Magnetic moments of CsVRe2O8 (P-3m1)

The starting structure is that of CsFeMo2O8 (P-3), with Fe replaced by V, and Mo replaced by Re.

VASP relaxed the atoms and the lattice in PBE+U, with PBE PAW potentials (O, V_pv, Cs_sv, Re), a 520 eV cutoff, Gaussian smearing of 0.05 eV, U = 3.25 eV on V d and 5×5×3 k-points along the computed cell's own vectors. r2SCAN was run once at that geometry, with no U, from the same starting spins. The spins are collinear and spin–orbit coupling is left out, so no moment has an orbital part. An atom's moment is the part within a sphere round it, so the atoms' moments needn't add up to the cell's. In a test, such moments on V to Ni lay typically 0.2 to 0.4 μB from measured ordered moments. In a test, a search of spin orders like the one below ended with antiparallel spins for three in four known antiferromagnets, and with parallel ones for seven in eight ferromagnets.

Computing times, on virtual CPUs of a shared server
Method | k-points | Work | Runs | Total CPU time
PBE+U (VASP) | 5×5×3 | 1 cell of 12 atoms, relaxed | 10 | 6.9 h
r2SCAN (VASP) | 5×5×3 | 1 cell of 12 atoms, fixed geometry | 1 | 43 min
A total includes any relaxation, mostly from another method's geometry, and further runs for band edges, spin states, other properties or references, whose cells and meshes can differ.

In a metal, r2SCAN tends to overstate moments. The PBE+U formation energy is against the pure elements, each relaxed by the same method but with no U on V. It includes the fitted corrections of Wang et al. (2021) that the Materials Project uses: −0.687 eV for each O and −1.700 eV for each V. In a test on known compounds, such values lay typically 0.05 eV per atom from measured enthalpies, and over 0.18 in one case of ten. It doesn't show whether the crystal is stable against other compounds.

Net spin moment of the 12-atom cell: PBE+U gives 2.00 μB, r2SCAN gives 3.90 μB
Formation energy: PBE+U gives −2.194 eV/atom
Volume: PBE+U gives 20.60 Å³ per atom

In PBE+U the state given has parallel spins, and no gap or one of under 0.1 eV. Its spins started with sizes of 3 μB on V and 1 μB on Re. The crystal was first relaxed from a start with parallel spins, and two other patterns of signs were then tried at that geometry. The first state is the one given. The nearest other had antiparallel spins that cancel, and lay 3 meV per atom of V above it. So small a difference leaves the true order open. The relaxation kept the symmetry of the atoms and their starting spins. Any distortions of under 0.02 Å were then averaged out. The crystal started in the space group P-3 and ended in P-3m1. r2SCAN reached another spin state than PBE+U did.

The crystal is trigonal, P-3m1 (No. 164), with a = 5.870 Å, c = 8.282 Å. These and the sites are of the conventional cell, and the computed one has 12 atoms.

Element | Site | Position | Spin moment in PBE+U (μB) | Spin moment in r2SCAN (μB)
O | 2d | 1/3, 2/3, 0.4290 | 0.00 | 0.06
O | 6i | 0.1670, 0.3340, 0.1462 | −0.03 | 0.01
V | 1a | 0, 0, 0 | 2.41 | 2.30
Cs | 1b | 0, 0, 1/2 | 0.00 | 0.00
Re | 2d | 1/3, 2/3, 0.2156 | −0.18 | 0.50